Relaxed structures: Sc2Mn2CSi2

One point defect at a time was put into Sc2Mn2CSi2: C vacancy; C-on-Si antisite; Sc interstitial. The perfect cell has 35 atoms. Its lattice was held, and the atoms relaxed.

A neutral C vacancy in Sc2Mn2CSi2 (I4/mmm), 35-atom cell, spin-polarized, relaxed in r2SCAN (doubtful):
{"group": "I4/m", "cell": {"a": 8.49, "c": 13.514}, "sites": [["C", "8h", 0.1094, 0.3021, 0.5], ["Mn", "4c", 0, 0.5, 0], ["Mn", "8h", 0.0942, 0.7925, 0.5], ["Mn", "8h", 0.1004, 0.8024, 0], ["Sc", "4e", 0, 0, 0.1667], ["Sc", "16i", 0.0987, 0.2995, 0.3301], ["Si", "4e", 0, 0, 0.3741], ["Si", "16i", 0.0972, 0.2965, 0.1219]]}

A neutral C vacancy in Sc2Mn2CSi2 (I4/mmm), 35-atom cell, spin-polarized, relaxed in PBEsol:
{"group": "I4/m", "cell": {"a": 8.44, "c": 13.315}, "sites": [["C", "8h", 0.1028, 0.3005, 0.5], ["Mn", "4c", 0, 0.5, 0], ["Mn", "8h", 0.0946, 0.7987, 0.5], ["Mn", "8h", 0.1042, 0.7937, 0], ["Sc", "4e", 0, 0, 0.1623], ["Sc", "16i", 0.098, 0.3004, 0.3302], ["Si", "4e", 0, 0, 0.3821], ["Si", "16i", 0.0982, 0.2951, 0.1127]]}

A neutral C-on-Si antisite in Sc2Mn2CSi2 (I4/mmm), 35-atom cell, spin-polarized, relaxed in r2SCAN:
{"group": "I4", "cell": {"a": 8.49, "c": 13.514}, "sites": [["C", "2a", 0, 0, 0.1948], ["C", "2a", 0, 0, 0.6019], ["C", "8c", 0.102, 0.2965, 0.1006], ["Mn", "4b", 0, 0.5, 0.1018], ["Mn", "8c", 0.0911, 0.8129, 0.1019], ["Mn", "8c", 0.1193, 0.8092, 0.6019], ["Sc", "2a", 0, 0, 0.4313], ["Sc", "2a", 0, 0, 0.7711], ["Sc", "8c", 0.0958, 0.2749, 0.2677], ["Sc", "8c", 0.0998, 0.2989, 0.9317], ["Si", "2a", 0, 0, 0.9775], ["Si", "8c", 0.0949, 0.3048, 0.7265], ["Si", "8c", 0.0995, 0.3005, 0.4746]]}

A neutral C-on-Si antisite in Sc2Mn2CSi2 (I4/mmm), 35-atom cell, spin-polarized, relaxed in PBEsol:
{"group": "I4", "cell": {"a": 8.44, "c": 13.315}, "sites": [["C", "2a", 0, 0, 0.1852], ["C", "2a", 0, 0, 0.6016], ["C", "8c", 0.1007, 0.3006, 0.1008], ["Mn", "4b", 0, 0.5, 0.1003], ["Mn", "8c", 0.0954, 0.8087, 0.1034], ["Mn", "8c", 0.1007, 0.8003, 0.6011], ["Sc", "2a", 0, 0, 0.4326], ["Sc", "2a", 0, 0, 0.7701], ["Sc", "8c", 0.0956, 0.2801, 0.2687], ["Sc", "8c", 0.099, 0.3022, 0.9311], ["Si", "2a", 0, 0, 0.9795], ["Si", "8c", 0.0984, 0.3034, 0.7187], ["Si", "8c", 0.1014, 0.299, 0.4839]]}

A neutral Sc interstitial in Sc2Mn2CSi2 (I4/mmm), 35-atom cell, spin-polarized, relaxed in r2SCAN:
{"group": "I-4", "cell": {"a": 8.49, "c": 13.514}, "sites": [["C", "2a", 0, 0, 0], ["C", "8g", 0.1012, 0.299, 0.4989], ["Mn", "4f", 0, 0.5, 0.5116], ["Mn", "8g", 0.0973, 0.7988, 0.5024], ["Mn", "8g", 0.1031, 0.8021, 0.0016], ["Sc", "2d", 0, 0.5, 0.75], ["Sc", "4e", 0, 0, 0.1701], ["Sc", "8g", 0.0956, 0.2978, 0.3299], ["Sc", "8g", 0.1206, 0.271, 0.6641], ["Si", "4e", 0, 0, 0.3853], ["Si", "8g", 0.0913, 0.3034, 0.1147], ["Si", "8g", 0.1008, 0.2982, 0.8815]]}

A neutral Sc interstitial in Sc2Mn2CSi2 (I4/mmm), 35-atom cell, spin-polarized, relaxed in PBEsol:
{"group": "I-4", "cell": {"a": 8.44, "c": 13.315}, "sites": [["C", "2a", 0, 0, 0], ["C", "8g", 0.1013, 0.3004, 0.4981], ["Mn", "4f", 0, 0.5, 0.5186], ["Mn", "8g", 0.0961, 0.7983, 0.4988], ["Mn", "8g", 0.1045, 0.8024, 0.0064], ["Sc", "2d", 0, 0.5, 0.75], ["Sc", "4e", 0, 0, 0.1702], ["Sc", "8g", 0.0959, 0.2991, 0.3292], ["Sc", "8g", 0.1213, 0.2714, 0.6638], ["Si", "4e", 0, 0, 0.3864], ["Si", "8g", 0.0905, 0.304, 0.1123], ["Si", "8g", 0.1007, 0.2981, 0.8826]]}
